Relaxed structures: Pb3SnO4

Sheets with different numbers of (001) layers were taken from layered Pb3SnO4, stacked as in the bulk. Indices refer to the conventional cell of the ordered crystal (Pm). Each sheet stands free in vacuum, and its atoms and in-plane lattice relaxed.

Pb3SnO4 (Pm), relaxed in PBE+D3(BJ) (VASP):
{"group": "Pm", "cell": {"a": 5.574, "b": 4.675, "c": 5.829, "beta": 95.72}, "sites": [["O", "1a", 0.4201, 0, 0.1189], ["O", "1a", 0.8763, 0, 0.8628], ["O", "1b", 0.107, 0.5, 0.1476], ["O", "1b", 0.5725, 0.5, 0.8519], ["Pb", "1a", 0.0365, 0, 0.2458], ["Pb", "1b", 0.5152, 0.5, 0.2342], ["Pb", "1b", 0.9726, 0.5, 0.7652], ["Sn", "1a", 0.4998, 0, 0.7736]]}

A sheet of Pb3SnO4 (Pm), 1 layer, relaxed in PBE+D3(BJ) (VASP):
8
Lattice="4.698 0 0 0 5.5993 0 0 0 15.7872" pbc="T T F"
Pb 0 0.076 6.547
Pb 2.349 2.742 6.565
O 2.349 0.52 7.126
O 0 2.307 7.181
O 2.349 3.292 8.736
O 0 4.99 8.695
Sn 0 2.92 9.224
Pb 2.349 5.549 9.329

A sheet of Pb3SnO4 (Pm), 2 layers, relaxed in PBE+D3(BJ) (VASP):
16
Lattice="4.6908 0 0 0 5.5728 0 0 0 21.5867" pbc="T T F"
Pb 0 0.08 6.505
Pb 2.345 2.75 6.519
O 2.345 0.53 7.064
O 0 2.312 7.138
O 2.345 3.289 8.695
O 0 4.985 8.665
Sn 0 2.923 9.179
Pb 2.345 5.557 9.293
Pb 0 0.633 12.376
Pb 2.345 3.301 12.412
O 2.345 1.082 12.935
O 0 2.855 13.04
O 0 5.538 14.546
O 2.345 3.841 14.595
Sn 0 3.471 15.08
Pb 2.345 0.531 15.161
